Relaxed structures: YOCl

In YOCl, one Cl atom in 8 was replaced by S, Br or Te. All runs used one cell of 24 atoms, in which the atoms and the lattice relaxed.

YOCl (R-3m), relaxed in r2SCAN+D3(BJ):
{"group": "R-3m", "cell": {"a": 3.784, "c": 27.917}, "sites": [["Cl", "6c", 0, 0, 0.3871], ["O", "6c", 0, 0, 0.1364], ["Y", "6c", 0, 0, 0.2177]]}

YOCl (R-3m), relaxed in rVV10:
{"group": "R-3m", "cell": {"a": 3.818, "c": 27.859}, "sites": [["Cl", "6c", 0, 0, 0.3857], ["O", "6c", 0, 0, 0.1359], ["Y", "6c", 0, 0, 0.2185]]}

YOCl (R-3m), relaxed in r2SCAN+D3(BJ)-ATM:
{"group": "R-3m", "cell": {"a": 3.786, "c": 28.061}, "sites": [["Cl", "6c", 0, 0, 0.3876], ["O", "6c", 0, 0, 0.1365], ["Y", "6c", 0, 0, 0.2175]]}

S substituting for Cl in YOCl (R-3m), 1 in 8, spin-polarized, relaxed in r2SCAN+D3(BJ):
{"group": "R3m", "cell": {"a": 7.589, "c": 27.685}, "sites": [["Cl", "3a", 0, 0, 0.8866], ["Cl", "9b", 0.0006, 0.5003, 0.8862], ["Cl", "9b", 0.167, 0.334, 0.4468], ["O", "3a", 0, 0, 0.3638], ["O", "3a", 0, 0, 0.6362], ["O", "9b", 0.167, 0.3339, 0.9693], ["O", "9b", 0.1672, 0.3344, 0.6971], ["S", "3a", 0, 0, 0.1135], ["Y", "3a", 0, 0, 0.2819], ["Y", "3a", 0, 0, 0.7182], ["Y", "9b", 0.167, 0.3341, 0.6154], ["Y", "9b", 0.1681, 0.3361, 0.0518]]}

S substituting for Cl in YOCl (R-3m), 1 in 8, spin-polarized, relaxed in rVV10:
{"group": "R3m", "cell": {"a": 7.659, "c": 27.614}, "sites": [["Cl", "3a", 0, 0, 0.3851], ["Cl", "9b", 0.001, 0.5005, 0.3847], ["Cl", "9b", 0.1671, 0.3342, 0.9483], ["O", "3a", 0, 0, 0.1355], ["O", "3a", 0, 0, 0.8644], ["O", "9b", 0.1669, 0.3337, 0.4688], ["O", "9b", 0.167, 0.3339, 0.1976], ["S", "3a", 0, 0, 0.6148], ["Y", "3a", 0, 0, 0.219], ["Y", "3a", 0, 0, 0.7813], ["Y", "9b", 0.1671, 0.3342, 0.1146], ["Y", "9b", 0.1678, 0.3357, 0.5527]]}

S substituting for Cl in YOCl (R-3m), 1 in 8, spin-polarized, relaxed in r2SCAN+D3(BJ)-ATM:
{"group": "R3m", "cell": {"a": 7.594, "c": 27.816}, "sites": [["Cl", "3a", 0, 0, 0.3871], ["Cl", "9b", 0.0005, 0.5002, 0.3867], ["Cl", "9b", 0.167, 0.334, 0.9463], ["O", "3a", 0, 0, 0.1364], ["O", "3a", 0, 0, 0.8637], ["O", "9b", 0.167, 0.3339, 0.4695], ["O", "9b", 0.1672, 0.3344, 0.197], ["S", "3a", 0, 0, 0.6129], ["Y", "3a", 0, 0, 0.218], ["Y", "3a", 0, 0, 0.7821], ["Y", "9b", 0.167, 0.3341, 0.1157], ["Y", "9b", 0.1681, 0.3361, 0.5515]]}

Br substituting for Cl in YOCl (R-3m), 1 in 8, relaxed in r2SCAN+D3(BJ):
{"group": "R3m", "cell": {"a": 7.575, "c": 28.259}, "sites": [["Br", "3a", 0, 0, 0.6182], ["Cl", "3a", 0, 0, 0.3881], ["Cl", "9b", 0.0004, 0.5002, 0.6112], ["Cl", "9b", 0.1675, 0.3349, 0.7216], ["O", "3a", 0, 0, 0.1367], ["O", "3a", 0, 0, 0.8628], ["O", "9b", 0.1668, 0.3336, 0.4696], ["O", "9b", 0.167, 0.3341, 0.1964], ["Y", "3a", 0, 0, 0.217], ["Y", "3a", 0, 0, 0.7824], ["Y", "9b", 0.1667, 0.3334, 0.116], ["Y", "9b", 0.1672, 0.3344, 0.55]]}

Br substituting for Cl in YOCl (R-3m), 1 in 8, relaxed in rVV10:
{"group": "R3m", "cell": {"a": 7.644, "c": 28.204}, "sites": [["Br", "3a", 0, 0, 0.1198], ["Cl", "3a", 0, 0, 0.8866], ["Cl", "9b", 0.0004, 0.5002, 0.1127], ["Cl", "9b", 0.1677, 0.3354, 0.2202], ["O", "3a", 0, 0, 0.3632], ["O", "3a", 0, 0, 0.6363], ["O", "9b", 0.1668, 0.3337, 0.9691], ["O", "9b", 0.1671, 0.3341, 0.6969], ["Y", "3a", 0, 0, 0.2816], ["Y", "3a", 0, 0, 0.7177], ["Y", "9b", 0.1667, 0.3334, 0.6153], ["Y", "9b", 0.1672, 0.3344, 0.0508]]}

Br substituting for Cl in YOCl (R-3m), 1 in 8, relaxed in r2SCAN+D3(BJ)-ATM:
{"group": "R3m", "cell": {"a": 7.58, "c": 28.403}, "sites": [["Br", "3a", 0, 0, 0.3823], ["Cl", "3a", 0, 0, 0.6114], ["Cl", "9b", 0.0015, 0.5007, 0.6112], ["Cl", "9b", 0.1668, 0.3337, 0.7227], ["O", "3a", 0, 0, 0.1374], ["O", "3a", 0, 0, 0.8631], ["O", "9b", 0.0003, 0.5002, 0.8635], ["O", "9b", 0.0008, 0.5004, 0.1371], ["Y", "3a", 0, 0, 0.2174], ["Y", "3a", 0, 0, 0.7833], ["Y", "9b", 0.0001, 0.5, 0.217], ["Y", "9b", 0.0011, 0.5005, 0.7836]]}

Te substituting for Cl in YOCl (R-3m), 1 in 8, spin-polarized, relaxed in r2SCAN+D3(BJ):
{"group": "R3m", "cell": {"a": 7.569, "c": 29.531}, "sites": [["Cl", "3a", 0, 0, 0.3918], ["Cl", "9b", 0.0002, 0.5001, 0.6066], ["Cl", "9b", 0.1685, 0.3369, 0.7258], ["O", "3a", 0, 0, 0.1376], ["O", "3a", 0, 0, 0.8609], ["O", "9b", 0.1668, 0.3336, 0.4701], ["O", "9b", 0.1669, 0.3337, 0.1946], ["Te", "3a", 0, 0, 0.6257], ["Y", "3a", 0, 0, 0.2144], ["Y", "3a", 0, 0, 0.7838], ["Y", "9b", 0, 0.5, 0.7842], ["Y", "9b", 0.167, 0.3339, 0.5473]]}

Te substituting for Cl in YOCl (R-3m), 1 in 8, spin-polarized, relaxed in rVV10:
{"group": "R3m", "cell": {"a": 7.636, "c": 29.408}, "sites": [["Cl", "3a", 0, 0, 0.61], ["Cl", "9b", 0.0047, 0.5023, 0.6092], ["Cl", "9b", 0.1667, 0.3335, 0.7249], ["O", "3a", 0, 0, 0.1386], ["O", "3a", 0, 0, 0.8628], ["O", "9b", 0.0003, 0.5001, 0.8638], ["O", "9b", 0.0004, 0.5002, 0.1382], ["Te", "3a", 0, 0, 0.3727], ["Y", "3a", 0, 0, 0.217], ["Y", "3a", 0, 0, 0.7847], ["Y", "9b", 0.0005, 0.5003, 0.7853], ["Y", "9b", 0.1667, 0.3334, 0.5499]]}

Te substituting for Cl in YOCl (R-3m), 1 in 8, spin-polarized, relaxed in r2SCAN+D3(BJ)-ATM:
{"group": "R3m", "cell": {"a": 7.574, "c": 29.753}, "sites": [["Cl", "3a", 0, 0, 0.1074], ["Cl", "9b", 0.0032, 0.5016, 0.1068], ["Cl", "9b", 0.1667, 0.3335, 0.2276], ["O", "3a", 0, 0, 0.3622], ["O", "3a", 0, 0, 0.6393], ["O", "9b", 0.0002, 0.5001, 0.363], ["O", "9b", 0.0005, 0.5002, 0.639], ["Te", "3a", 0, 0, 0.8749], ["Y", "3a", 0, 0, 0.286], ["Y", "3a", 0, 0, 0.7158], ["Y", "9b", 0, 0.5, 0.7154], ["Y", "9b", 0.0006, 0.5003, 0.2864]]}
